Relaxed structures: Nb2W5Mo5

One point defect at a time was put into Nb2W5Mo5: Nb vacancy; W vacancy (next to 6 Mo and 2 W). The perfect cell has 36 atoms. Its lattice was held, and the atoms relaxed.

A neutral Nb vacancy in Nb2W5Mo5 (C2/m), 36-atom cell, relaxed in r2SCAN:
35
Lattice="4.7827 -6.7435 -0.0023 4.7827 6.7435 -0.0023 -3.1778 0 8.9755" pbc="T T T"
Mo 7.946 -2.243 -0.004
Mo 7.946 2.243 -0.004
Nb 4.789 -4.491 2.225
W 3.165 -2.247 2.241
Mo 1.609 0 2.249
Nb 4.785 0 2.222
W 7.947 0 2.233
W 3.165 2.247 2.241
Nb 4.789 4.491 2.225
Mo 6.389 -2.256 2.252
Mo 6.389 2.256 2.252
Mo 3.201 -4.502 4.493
W 1.609 -2.221 4.524
W 4.765 -2.244 4.478
W 0.019 0 4.504
Mo 3.169 0 4.514
W 6.395 0 4.497
W 1.609 2.221 4.524
W 4.765 2.244 4.478
Mo 3.201 4.502 4.493
Nb 1.601 -4.478 6.738
Mo 0.013 -2.218 6.725
W 3.21 -2.217 6.738
W -1.537 0 6.734
Mo 4.764 0 6.728
Mo 0.013 2.218 6.725
W 3.21 2.217 6.738
Nb 1.601 4.478 6.738
Mo 3.192 0 8.934
Mo -1.559 -2.242 8.956
W 1.604 -2.224 8.95
W -3.178 0 8.975
Mo 0.017 0 8.961
Mo -1.559 2.242 8.956
W 1.604 2.224 8.95

A neutral Nb vacancy in Nb2W5Mo5 (C2/m), 36-atom cell, relaxed in PBEsol:
35
Lattice="4.7528 -6.7015 -0.0005 4.7528 6.7015 -0.0005 -3.1546 0 8.9221" pbc="T T T"
Mo 7.897 -2.228 -0.001
Mo 7.897 2.228 -0.001
Nb 4.76 -4.464 2.215
W 3.149 -2.234 2.228
Mo 6.348 -2.242 2.238
Mo 1.599 0 2.235
Nb 4.755 0 2.212
W 7.901 0 2.223
W 3.149 2.234 2.228
Mo 6.348 2.242 2.238
Nb 4.76 4.464 2.215
Mo 3.183 -4.475 4.468
W 1.6 -2.209 4.496
W 4.74 -2.23 4.456
W 0.023 0 4.483
Mo 3.152 0 4.489
W 6.355 0 4.471
W 1.6 2.209 4.496
W 4.74 2.23 4.456
Mo 3.183 4.475 4.468
Nb 1.594 -4.451 6.699
Mo 0.015 -2.209 6.688
W 3.191 -2.205 6.699
W -1.528 0 6.695
Mo 4.738 0 6.692
Mo 0.015 2.209 6.688
W 3.191 2.205 6.699
Nb 1.594 4.451 6.699
Mo -1.548 -2.228 8.904
W 1.597 -2.21 8.898
W -3.155 0 8.921
Mo 0.022 0 8.907
Mo 3.173 0 8.882
Mo -1.548 2.228 8.904
W 1.597 2.21 8.898

A neutral W vacancy (next to 6 Mo and 2 W) in Nb2W5Mo5 (C2/m), 36-atom cell, relaxed in r2SCAN:
{"group": "C2/m", "cell": {"a": 9.565, "b": 13.487, "c": 9.521, "beta": 109.52}, "sites": [["Mo", "2d", 0, 0.5, 0.5], ["Mo", "4h", 0, 0.167, 0.5], ["Mo", "4i", 0.1693, 0.5, 0.9985], ["Mo", "4i", 0.2494, 0.5, 0.7511], ["Mo", "8j", 0.1701, 0.167, 0.9989], ["Mo", "8j", 0.2486, 0.1664, 0.7498], ["Nb", "4i", 0.0835, 0.5, 0.2493], ["Nb", "8j", 0.0825, 0.1655, 0.2462], ["W", "4g", 0, 0.3324, 0], ["W", "4i", 0.0871, 0, 0.7506], ["W", "4i", 0.1639, 0, 0.4973], ["W", "8j", 0.087, 0.3335, 0.7511], ["W", "8j", 0.1648, 0.3327, 0.4978]]}

A neutral W vacancy (next to 6 Mo and 2 W) in Nb2W5Mo5 (C2/m), 36-atom cell, relaxed in PBEsol:
{"group": "C2/m", "cell": {"a": 9.506, "b": 13.403, "c": 9.463, "beta": 109.48}, "sites": [["Mo", "2d", 0, 0.5, 0.5], ["Mo", "4h", 0, 0.1671, 0.5], ["Mo", "4i", 0.1692, 0.5, 0.9985], ["Mo", "4i", 0.2498, 0.5, 0.7515], ["Mo", "8j", 0.1696, 0.1667, 0.999], ["Mo", "8j", 0.2488, 0.1663, 0.7501], ["Nb", "4i", 0.0835, 0.5, 0.2493], ["Nb", "8j", 0.0825, 0.1654, 0.2462], ["W", "4g", 0, 0.3324, 0], ["W", "4i", 0.0866, 0, 0.751], ["W", "4i", 0.1641, 0, 0.4976], ["W", "8j", 0.0867, 0.3335, 0.7511], ["W", "8j", 0.1651, 0.3328, 0.4982]]}
